Crystal record: Mg4SSeTe2 (Pmm2)

This crystal was modelled from Cd4SSeTe2 (Pmm2; itself made from Cd2SeTe by substitution) by replacing Cd by Mg.

How was it computed?
PBEsol: plane-wave DFT (VASP), gave the structure
HSE03: hybrid DFT (VASP), at the PBEsol geometry
PET-MAD-S 1.6+D3(BJ): machine-learned potential, relaxed for itself

Computing times, on virtual CPUs of a shared server
Method | k-points | One run
PBEsol (VASP) | 6×3×4 | 1.7 min on 1 CPU
LAK (VASP) | 6×3×4 | 3.2 min on 1 CPU
HSE03 (VASP) | 3×2×2 | 1.9 min on 1 CPU
PET-MAD-S 1.6+D3(BJ) | n/a | under 1 s on 1 CPU
One run is the wall time to compute the 8-atom cell from scratch, at fixed geometry with those k-points, plus any analysis of its bands, orbitals and charges, which differs between methods.

Spin-orbit coupling is left out of the properties listed below, though the crystal holds Te. The formation energy's elemental references include the S8 molecule.

Where are the atoms?
The crystal is orthorhombic (Pmm2). Its primitive cell in JSON:
{"lattice_angstrom": [[4.3361, 0.0, 0.0], [0.0, 8.6847, 0.0], [0.0, 0.0, 6.0572]], "species": ["S", "Se", "Mg", "Mg", "Mg", "Mg", "Te", "Te"], "fractional": [[0.5, 0.0, 0.0015], [0.5, 0.5, 0.9978], [0.0, 0.0, 0.2096], [0.5, 0.7593, 0.7795], [0.0, 0.5, 0.2324], [0.5, 0.2407, 0.7795], [0.0, 0.7555, 0.4998], [0.0, 0.2445, 0.4998]]}

What is known of its stability?
At 0 K, PBEsol finds no imaginary vibration at the zone centre.

What does the calculation predict?
Method | Band gap (eV) | Formation energy (eV/atom) | Volume per atom (Å³) | Bulk modulus (GPa)
PBEsol | 1.71 | −1.035 | 28.51 | 43
HSE03 | 2.45 | n/a | n/a | n/a
PET-MAD-S 1.6+D3(BJ) | n/a | −1.297 | 28.27 | 45

In PBEsol the gap is indirect; the valence edge is mainly Te p.